Relaxed structures: BaCF

In BaCF, one C atom in 8 was replaced by Si or As. All runs used one cell of 24 atoms, in which the atoms and the lattice relaxed.

Si substituting for C in BaCF (C2/m), 1 in 8, relaxed in r2SCAN:
24
Lattice="0 -8.8949 0 -7.7175 -4.4474 -0.1104 0.5066 4.4474 -7.878" pbc="T T T"
Si -3.532 0 -7.559
C -3.479 -4.447 -7.262
C 0.236 -2.265 -7.24
C 0.236 2.265 -7.24
Ba -6.142 -4.447 -5.885
Ba -6.29 -8.895 -5.762
Ba -2.236 -6.581 -5.611
Ba -2.236 -2.314 -5.611
F -4.885 -6.716 -4.944
F -4.885 -2.179 -4.944
F -1.063 0 -4.853
F -1.022 -4.447 -4.701
F -6.305 -4.447 -3.259
F -6.254 -8.895 -3.175
F -2.227 -6.744 -3.032
F -2.227 -2.151 -3.032
Ba -4.936 -6.708 -2.288
Ba -4.936 -2.186 -2.288
Ba -1.041 0 -2.063
Ba -1.051 -4.447 -2.01
C -3.692 -4.447 -1.309
C -7.422 -11.114 -0.591
C -3.715 -8.895 -0.61
C -7.422 -6.675 -0.591

Si substituting for C in BaCF (C2/m), 1 in 8, relaxed in PBEsol:
24
Lattice="0 -8.7855 0 -7.6174 -4.3928 -0.1158 0.4935 4.3928 -7.8069" pbc="T T T"
Si -3.501 0 -7.473
C -3.428 -4.393 -7.191
C 0.25 -2.235 -7.153
C 0.25 2.235 -7.153
Ba -6.06 -4.393 -5.836
Ba -6.212 -8.786 -5.704
Ba -2.207 -6.503 -5.566
Ba -2.207 -2.283 -5.566
F -4.818 -6.634 -4.906
F -4.818 -2.152 -4.906
F -1.054 0 -4.825
F -1.017 -4.393 -4.661
F -6.226 -4.393 -3.237
F -6.178 -8.786 -3.145
F -2.206 -6.659 -3.009
F -2.206 -2.127 -3.009
Ba -4.876 -6.621 -2.27
Ba -4.876 -2.165 -2.27
Ba -1.033 0 -2.051
Ba -1.046 -4.393 -1.991
C -3.65 -4.393 -1.303
C -7.345 -10.985 -0.613
C -3.677 -8.786 -0.624
C -7.345 -6.586 -0.613

As substituting for C in BaCF (C2/m), 1 in 8, spin-polarized, relaxed in r2SCAN:
24
Lattice="0 -8.7716 0 -7.826 -4.3858 0.0737 0.6996 4.3858 -7.7593" pbc="T T T"
As -4.006 0 -7.338
C -3.484 -4.386 -7.177
C 0.342 -2.229 -7.222
C 0.342 2.229 -7.222
Ba -6.093 -4.386 -5.677
Ba -2.188 -6.584 -5.622
Ba -2.188 -2.187 -5.622
Ba -6.414 -8.772 -5.469
F -4.88 -6.605 -4.734
F -1.039 -4.386 -4.668
F -4.88 -2.166 -4.734
F -0.893 0 -4.749
F -2.232 -6.62 -2.978
F -6.173 -4.386 -3.005
F -2.232 -2.152 -2.978
F -6.193 -8.772 -2.896
Ba -4.865 -6.598 -2.104
Ba -4.865 -2.173 -2.104
Ba -0.926 -4.386 -1.995
Ba -0.93 0 -2.026
C -3.3 -4.386 -0.612
C -3.553 -8.772 -0.504
C -7.434 -10.945 -0.396
C -7.434 -6.598 -0.396

As substituting for C in BaCF (C2/m), 1 in 8, spin-polarized, relaxed in PBEsol:
24
Lattice="0 -8.6597 0 -7.6782 -4.3299 0.112 0.7251 4.3299 -7.6892" pbc="T T T"
As -4.005 0 -7.29
C 0.372 -2.192 -7.154
C 0.372 2.192 -7.154
C -3.382 -4.33 -7.098
Ba -2.134 -6.512 -5.585
Ba -5.946 -4.33 -5.594
Ba -2.134 -2.147 -5.585
Ba -6.308 -8.66 -5.361
F -4.762 -6.542 -4.668
F -4.762 -2.118 -4.668
F -0.86 0 -4.713
F -1.044 -4.33 -4.611
F -6.011 -4.33 -2.954
F -2.159 -6.537 -2.944
F -2.159 -2.123 -2.944
F -6.073 -8.66 -2.819
Ba -4.731 -6.525 -2.062
Ba -4.731 -2.134 -2.062
Ba -0.87 0 -2.01
Ba -0.912 -4.33 -1.937
C -3.455 -8.66 -0.49
C -3.252 -4.33 -0.535
C -7.246 -10.838 -0.345
C -7.246 -6.482 -0.345
